Relaxed structures: HfTi3N4

In HfTi3N4, every Hf atom was replaced by Zr or Nb. Each began in the structure of HfTi3N4, and the atoms and the lattice relaxed within its symmetry.

HfTi3N4 (P4/mmm), relaxed in PBEsol:
{"group": "P4/mmm", "cell": {"a": 3.043, "c": 8.577}, "sites": [["Hf", "1c", 0.5, 0.5, 0], ["N", "1a", 0, 0, 0], ["N", "1b", 0, 0, 0.5], ["N", "2h", 0.5, 0.5, 0.2562], ["Ti", "1d", 0.5, 0.5, 0.5], ["Ti", "2g", 0, 0, 0.262]]}

HfTi3N4 (P4/mmm), relaxed in r2SCAN:
{"group": "P4/mmm", "cell": {"a": 3.062, "c": 8.64}, "sites": [["Hf", "1c", 0.5, 0.5, 0], ["N", "1a", 0, 0, 0], ["N", "1b", 0, 0, 0.5], ["N", "2h", 0.5, 0.5, 0.2554], ["Ti", "1d", 0.5, 0.5, 0.5], ["Ti", "2g", 0, 0, 0.2638]]}

ZrTi3N4 (P4/mmm), relaxed in PBEsol:
{"group": "P4/mmm", "cell": {"a": 3.055, "c": 8.595}, "sites": [["N", "1a", 0, 0, 0], ["N", "1b", 0, 0, 0.5], ["N", "2h", 0.5, 0.5, 0.2586], ["Ti", "1d", 0.5, 0.5, 0.5], ["Ti", "2g", 0, 0, 0.2615], ["Zr", "1c", 0.5, 0.5, 0]]}

ZrTi3N4 (P4/mmm), relaxed in r2SCAN:
{"group": "P4/mmm", "cell": {"a": 3.076, "c": 8.663}, "sites": [["N", "1a", 0, 0, 0], ["N", "1b", 0, 0, 0.5], ["N", "2h", 0.5, 0.5, 0.2583], ["Ti", "1d", 0.5, 0.5, 0.5], ["Ti", "2g", 0, 0, 0.2631], ["Zr", "1c", 0.5, 0.5, 0]]}

NbTi3N4 (P4/mmm), relaxed in PBEsol:
{"group": "P4/mmm", "cell": {"a": 3.013, "c": 8.49}, "sites": [["N", "1a", 0, 0, 0], ["N", "1b", 0, 0, 0.5], ["N", "2h", 0.5, 0.5, 0.2555], ["Nb", "1c", 0.5, 0.5, 0], ["Ti", "1d", 0.5, 0.5, 0.5], ["Ti", "2g", 0, 0, 0.2539]]}

NbTi3N4 (P4/mmm), held on the lattice of HfTi3N4, relaxed in PBEsol:
{"group": "P4/mmm", "cell": {"a": 3.043, "c": 8.577}, "sites": [["N", "1a", 0, 0, 0], ["N", "1b", 0, 0, 0.5], ["N", "2h", 0.5, 0.5, 0.2553], ["Nb", "1c", 0.5, 0.5, 0], ["Ti", "1d", 0.5, 0.5, 0.5], ["Ti", "2g", 0, 0, 0.2541]]}

NbTi3N4 (P4/mmm), held on the lattice of HfTi3N4, relaxed in r2SCAN:
{"group": "P4/mmm", "cell": {"a": 3.062, "c": 8.64}, "sites": [["N", "1a", 0, 0, 0], ["N", "1b", 0, 0, 0.5], ["N", "2h", 0.5, 0.5, 0.2554], ["Nb", "1c", 0.5, 0.5, 0], ["Ti", "1d", 0.5, 0.5, 0.5], ["Ti", "2g", 0, 0, 0.2541]]}
